Relaxed structures: Ga4Se3S

In Ga4Se3S, every Ga atom was replaced by Al or In. Each began in the structure of Ga4Se3S, and the atoms and the lattice relaxed within its symmetry.

Ga4Se3S (P3m1), relaxed in r2SCAN+D3(BJ) (VASP):
{"group": "P3m1", "cell": {"a": 3.71, "c": 31.807}, "sites": [["Ga", "1a", 0, 0, 0.0348], ["Ga", "1a", 0, 0, 0.4671], ["Ga", "1a", 0, 0, 0.5434], ["Ga", "1a", 0, 0, 0.9585], ["Ga", "1b", "1/3", "2/3", 0.213], ["Ga", "1b", "1/3", "2/3", 0.2894], ["Ga", "1c", "2/3", "1/3", 0.7123], ["Ga", "1c", "2/3", "1/3", 0.7889], ["S", "1a", 0, 0, 0.6807], ["S", "1a", 0, 0, 0.8205], ["Se", "1a", 0, 0, 0.1761], ["Se", "1a", 0, 0, 0.3264], ["Se", "1b", "1/3", "2/3", 0.4301], ["Se", "1b", "1/3", "2/3", 0.5803], ["Se", "1c", "2/3", "1/3", 0.0718], ["Se", "1c", "2/3", "1/3", 0.9216]]}

Ga4Se3S (P3m1), relaxed in LDA (SIESTA):
{"group": "P3m1", "cell": {"a": 3.699, "c": 31.097}, "sites": [["Ga", "1a", 0, 0, 0.0362], ["Ga", "1a", 0, 0, 0.466], ["Ga", "1a", 0, 0, 0.5434], ["Ga", "1a", 0, 0, 0.9586], ["Ga", "1b", "1/3", "2/3", 0.2136], ["Ga", "1b", "1/3", "2/3", 0.291], ["Ga", "1c", "2/3", "1/3", 0.7104], ["Ga", "1c", "2/3", "1/3", 0.7882], ["S", "1a", 0, 0, 0.6771], ["S", "1a", 0, 0, 0.8215], ["Se", "1a", 0, 0, 0.1749], ["Se", "1a", 0, 0, 0.3296], ["Se", "1b", "1/3", "2/3", 0.4275], ["Se", "1b", "1/3", "2/3", 0.582], ["Se", "1c", "2/3", "1/3", 0.0748], ["Se", "1c", "2/3", "1/3", 0.92]]}

Al4Se3S (P3m1), relaxed in r2SCAN+D3(BJ) (VASP):
{"group": "P3m1", "cell": {"a": 3.693, "c": 32.561}, "sites": [["Al", "1a", 0, 0, 0.0365], ["Al", "1a", 0, 0, 0.4656], ["Al", "1a", 0, 0, 0.5446], ["Al", "1a", 0, 0, 0.9575], ["Al", "1b", "1/3", "2/3", 0.2114], ["Al", "1b", "1/3", "2/3", 0.2904], ["Al", "1c", "2/3", "1/3", 0.7113], ["Al", "1c", "2/3", "1/3", 0.7904], ["S", "1a", 0, 0, 0.6813], ["S", "1a", 0, 0, 0.8203], ["Se", "1a", 0, 0, 0.1757], ["Se", "1a", 0, 0, 0.326], ["Se", "1b", "1/3", "2/3", 0.4299], ["Se", "1b", "1/3", "2/3", 0.5802], ["Se", "1c", "2/3", "1/3", 0.0722], ["Se", "1c", "2/3", "1/3", 0.9218]]}

Al4Se3S (P3m1), relaxed in rev-vdW-DF2 (VASP):
{"group": "P3m1", "cell": {"a": 3.714, "c": 32.484}, "sites": [["Al", "1a", 0, 0, 0.0368], ["Al", "1a", 0, 0, 0.4655], ["Al", "1a", 0, 0, 0.5449], ["Al", "1a", 0, 0, 0.9574], ["Al", "1b", "1/3", "2/3", 0.211], ["Al", "1b", "1/3", "2/3", 0.2905], ["Al", "1c", "2/3", "1/3", 0.7109], ["Al", "1c", "2/3", "1/3", 0.7905], ["S", "1a", 0, 0, 0.6802], ["S", "1a", 0, 0, 0.8212], ["Se", "1a", 0, 0, 0.1743], ["Se", "1a", 0, 0, 0.3272], ["Se", "1b", "1/3", "2/3", 0.4287], ["Se", "1b", "1/3", "2/3", 0.5816], ["Se", "1c", "2/3", "1/3", 0.0735], ["Se", "1c", "2/3", "1/3", 0.9207]]}

Al4Se3S (P3m1), relaxed in LDA (SIESTA):
{"group": "P3m1", "cell": {"a": 3.667, "c": 32.076}, "sites": [["Al", "1a", 0, 0, 0.0365], ["Al", "1a", 0, 0, 0.4658], ["Al", "1a", 0, 0, 0.5456], ["Al", "1a", 0, 0, 0.9567], ["Al", "1b", "1/3", "2/3", 0.2109], ["Al", "1b", "1/3", "2/3", 0.2907], ["Al", "1c", "2/3", "1/3", 0.7107], ["Al", "1c", "2/3", "1/3", 0.7907], ["S", "1a", 0, 0, 0.6789], ["S", "1a", 0, 0, 0.8225], ["Se", "1a", 0, 0, 0.1735], ["Se", "1a", 0, 0, 0.3281], ["Se", "1b", "1/3", "2/3", 0.4284], ["Se", "1b", "1/3", "2/3", 0.5829], ["Se", "1c", "2/3", "1/3", 0.0738], ["Se", "1c", "2/3", "1/3", 0.9193]]}

In4Se3S (P3m1), relaxed in r2SCAN+D3(BJ) (VASP):
{"group": "P3m1", "cell": {"a": 3.983, "c": 33.519}, "sites": [["In", "1a", 0, 0, 0.0387], ["In", "1a", 0, 0, 0.4636], ["In", "1a", 0, 0, 0.5467], ["In", "1a", 0, 0, 0.9556], ["In", "1b", "1/3", "2/3", 0.2093], ["In", "1b", "1/3", "2/3", 0.2923], ["In", "1c", "2/3", "1/3", 0.7089], ["In", "1c", "2/3", "1/3", 0.7923], ["S", "1a", 0, 0, 0.6761], ["S", "1a", 0, 0, 0.8252], ["Se", "1a", 0, 0, 0.1709], ["Se", "1a", 0, 0, 0.3307], ["Se", "1b", "1/3", "2/3", 0.4252], ["Se", "1b", "1/3", "2/3", 0.585], ["Se", "1c", "2/3", "1/3", 0.0771], ["Se", "1c", "2/3", "1/3", 0.9173]]}

In4Se3S (P3m1), relaxed in rev-vdW-DF2 (VASP):
{"group": "P3m1", "cell": {"a": 4.014, "c": 33.375}, "sites": [["In", "1a", 0, 0, 0.0394], ["In", "1a", 0, 0, 0.4634], ["In", "1a", 0, 0, 0.5474], ["In", "1a", 0, 0, 0.9554], ["In", "1b", "1/3", "2/3", 0.2086], ["In", "1b", "1/3", "2/3", 0.2926], ["In", "1c", "2/3", "1/3", 0.7081], ["In", "1c", "2/3", "1/3", 0.7925], ["S", "1a", 0, 0, 0.6745], ["S", "1a", 0, 0, 0.826], ["Se", "1a", 0, 0, 0.1693], ["Se", "1a", 0, 0, 0.3319], ["Se", "1b", "1/3", "2/3", 0.4241], ["Se", "1b", "1/3", "2/3", 0.5866], ["Se", "1c", "2/3", "1/3", 0.0788], ["Se", "1c", "2/3", "1/3", 0.9162]]}

In4Se3S (P3m1), relaxed in LDA (SIESTA):
{"group": "P3m1", "cell": {"a": 3.96, "c": 32.382}, "sites": [["In", "1a", 0, 0, 0.0394], ["In", "1a", 0, 0, 0.4637], ["In", "1a", 0, 0, 0.5485], ["In", "1a", 0, 0, 0.9546], ["In", "1b", "1/3", "2/3", 0.2082], ["In", "1b", "1/3", "2/3", 0.293], ["In", "1c", "2/3", "1/3", 0.7075], ["In", "1c", "2/3", "1/3", 0.7926], ["S", "1a", 0, 0, 0.6727], ["S", "1a", 0, 0, 0.8273], ["Se", "1a", 0, 0, 0.1678], ["Se", "1a", 0, 0, 0.3334], ["Se", "1b", "1/3", "2/3", 0.4233], ["Se", "1b", "1/3", "2/3", 0.5889], ["Se", "1c", "2/3", "1/3", 0.0798], ["Se", "1c", "2/3", "1/3", 0.9143]]}

Al4Se3S (P3m1), held on the lattice of Ga4Se3S, relaxed in r2SCAN+D3(BJ) (VASP):
{"group": "P3m1", "cell": {"a": 3.71, "c": 31.845}, "sites": [["Al", "1a", 0, 0, 0.0373], ["Al", "1a", 0, 0, 0.4649], ["Al", "1a", 0, 0, 0.5454], ["Al", "1a", 0, 0, 0.9568], ["Al", "1b", "1/3", "2/3", 0.2106], ["Al", "1b", "1/3", "2/3", 0.291], ["Al", "1c", "2/3", "1/3", 0.7105], ["Al", "1c", "2/3", "1/3", 0.791], ["S", "1a", 0, 0, 0.6803], ["S", "1a", 0, 0, 0.8212], ["Se", "1a", 0, 0, 0.1745], ["Se", "1a", 0, 0, 0.3271], ["Se", "1b", "1/3", "2/3", 0.4288], ["Se", "1b", "1/3", "2/3", 0.5814], ["Se", "1c", "2/3", "1/3", 0.0733], ["Se", "1c", "2/3", "1/3", 0.9208]]}

Al4Se3S (P3m1), held on the lattice of Ga4Se3S, relaxed in rev-vdW-DF2 (VASP):
{"group": "P3m1", "cell": {"a": 3.744, "c": 31.818}, "sites": [["Al", "1a", 0, 0, 0.0375], ["Al", "1a", 0, 0, 0.4649], ["Al", "1a", 0, 0, 0.5457], ["Al", "1a", 0, 0, 0.9567], ["Al", "1b", "1/3", "2/3", 0.2103], ["Al", "1b", "1/3", "2/3", 0.2911], ["Al", "1c", "2/3", "1/3", 0.7102], ["Al", "1c", "2/3", "1/3", 0.7911], ["S", "1a", 0, 0, 0.6794], ["S", "1a", 0, 0, 0.8219], ["Se", "1a", 0, 0, 0.1734], ["Se", "1a", 0, 0, 0.328], ["Se", "1b", "1/3", "2/3", 0.428], ["Se", "1b", "1/3", "2/3", 0.5826], ["Se", "1c", "2/3", "1/3", 0.0744], ["Se", "1c", "2/3", "1/3", 0.9198]]}

Al4Se3S (P3m1), held on the lattice of Ga4Se3S, relaxed in LDA (SIESTA):
{"group": "P3m1", "cell": {"a": 3.7, "c": 31.096}, "sites": [["Al", "1a", 0, 0, 0.0375], ["Al", "1a", 0, 0, 0.4649], ["Al", "1a", 0, 0, 0.5467], ["Al", "1a", 0, 0, 0.9557], ["Al", "1b", "1/3", "2/3", 0.2098], ["Al", "1b", "1/3", "2/3", 0.2917], ["Al", "1c", "2/3", "1/3", 0.7095], ["Al", "1c", "2/3", "1/3", 0.7916], ["S", "1a", 0, 0, 0.6775], ["S", "1a", 0, 0, 0.8235], ["Se", "1a", 0, 0, 0.172], ["Se", "1a", 0, 0, 0.3295], ["Se", "1b", "1/3", "2/3", 0.427], ["Se", "1b", "1/3", "2/3", 0.5845], ["Se", "1c", "2/3", "1/3", 0.0754], ["Se", "1c", "2/3", "1/3", 0.9179]]}
